Relaxed structures: TaMnGe4

Films of TaMnGe4 with (100) faces were cut to different thicknesses. Each has the bulk's composition, and bare surfaces. Indices refer to the conventional cell of the ordered crystal (C2/m). On the tetragonal axes of the simpler crystal in which Mn and Ta aren't told apart, (100) is of the type {001}. The in-plane lattice was held at the bulk's, and all atoms relaxed.

TaMnGe4 (C2/m), spin-polarized, relaxed in LDA (GPAW):
{"group": "C2/m", "cell": {"a": 8.765, "b": 3.273, "c": 6.439, "beta": 111.37}, "sites": [["Ge", "4i", 0.156, 0.5, 0.3426], ["Ge", "4i", 0.164, 0.5, 0.8188], ["Mn", "2c", 0, 0, 0.5], ["Ta", "2a", 0, 0, 0]]}

The (100) surface of TaMnGe4 (C2/m), 4.1 Å film, spin-polarized, relaxed in LDA (GPAW):
6
Lattice="3.2733 0 0 0 6.4391 0 0 0 15.6769" pbc="T T F"
Ge 0 0.185 6.552
Ge 0 3.061 6.552
Mn 1.637 1.623 7.838
Ta 1.637 4.842 7.838
Ge 0 0.184 9.125
Ge 0 3.06 9.125

The (100) surface of TaMnGe4 (C2/m), 12.2 Å film, spin-polarized, relaxed in LDA (GPAW):
18
Lattice="3.2733 0 0 0 6.4391 0 0 0 23.8393" pbc="T T F"
Ge 0 0.37 6.452
Ge 0 2.91 6.561
Ta 1.637 4.853 7.71
Mn 1.637 1.628 8.122
Ge 0 0.07 9.076
Ge 0 3.194 9.165
Ge 1.637 1.523 10.633
Ge 1.637 4.944 10.57
Mn 0 0.026 11.92
Ta 0 3.245 11.92
Ge 1.637 4.967 13.207
Ge 1.637 1.546 13.269
Ge 0 3.297 14.674
Ge 0 6.421 14.763
Mn 1.637 4.863 15.717
Ta 1.637 1.637 16.129
Ge 0 3.58 17.279
Ge 0 6.12 17.387

The (100) surface of TaMnGe4 (C2/m), 16.3 Å film, spin-polarized, relaxed in LDA (GPAW):
24
Lattice="3.2733 0 0 0 6.4391 0 0 0 27.9206" pbc="T T F"
Ge 0 0.376 6.411
Ge 0 2.907 6.565
Ta 1.637 4.852 7.713
Mn 1.637 1.632 8.13
Ge 0 0.072 9.043
Ge 0 3.196 9.169
Ge 1.637 1.514 10.638
Ge 1.637 4.953 10.564
Ta 0 3.257 11.919
Mn 0 0.011 11.963
Ge 1.637 1.553 13.249
Ge 1.637 4.946 13.209
Ge 0 3.341 14.672
Ge 0 6.386 14.712
Ta 1.637 1.636 16.002
Mn 1.637 4.882 15.958
Ge 0 3.379 17.283
Ge 0 6.38 17.357
Ge 1.637 1.698 18.752
Ge 1.637 4.821 18.877
Mn 0 3.261 19.791
Ta 0 0.042 20.207
Ge 1.637 1.986 21.355
Ge 1.637 4.518 21.51
